Crystal record: NiFeSe2 (P-4m2)

NiFeSe2 was built from MnFeSe2 (P-4m2; itself made from FeSe by substitution) by replacing Mn by Ni.

We optimised the atoms and lattice with plane-wave rev-vdW-DF2 in VASP, keeping the symmetry. We then ran r2SCAN (GPAW) on the result. For comparison we relaxed it with LDA (Quantum ESPRESSO).

Computing times, on virtual CPUs of a shared server
Method | k-points | One run
rev-vdW-DF2 (VASP) | 10×10×6 | not given
LDA (Quantum ESPRESSO) | 10×10×6 | 80 s on 8 CPUs
r2SCAN (GPAW) | 10×10×6 | not given
One run is the wall time to compute the 4-atom cell from scratch, at fixed geometry with those k-points, plus any analysis of its bands, orbitals and charges, which differs between methods.

The density of states is a broadened average over interpolated bands, and can be 20% or more from the value at the Fermi level itself. The Fermi velocity is from interpolated bands, which at times puts it 10 to 20% too low. Bulk NiFeSe2 was computed with parallel spins. At its relaxed geometry under rev-vdW-DF2, one antiparallel start ends about 120 meV per magnetic atom lower, so the moment, gap and stability given are not the ground state's.

The crystal is tetragonal, P-4m2 (No. 115), with a = 3.638 Å, c = 5.424 Å. Its sites are Ni 1a (0, 0, 0); Fe 1b (1/2, 1/2, 0); Se 2g (1/2, 0, 0.272).

Formation energy (eV/atom): rev-vdW-DF2 gives −0.255
Spin moment per atom (μB): rev-vdW-DF2 gives 0.36, r2SCAN gives 0.82, LDA gives 0.19
Volume per atom (Å³): rev-vdW-DF2 gives 17.95
Density of states at E_F (states/eV per atom): rev-vdW-DF2 gives 0.88, r2SCAN gives 0.83, LDA gives 0.97
Mean Fermi velocity (10⁵ m/s): rev-vdW-DF2 gives 2.5, r2SCAN gives 2.8, LDA gives 2.5

It has no band gap in rev-vdW-DF2, and the states at the Fermi level are mainly Fe d and Ni d.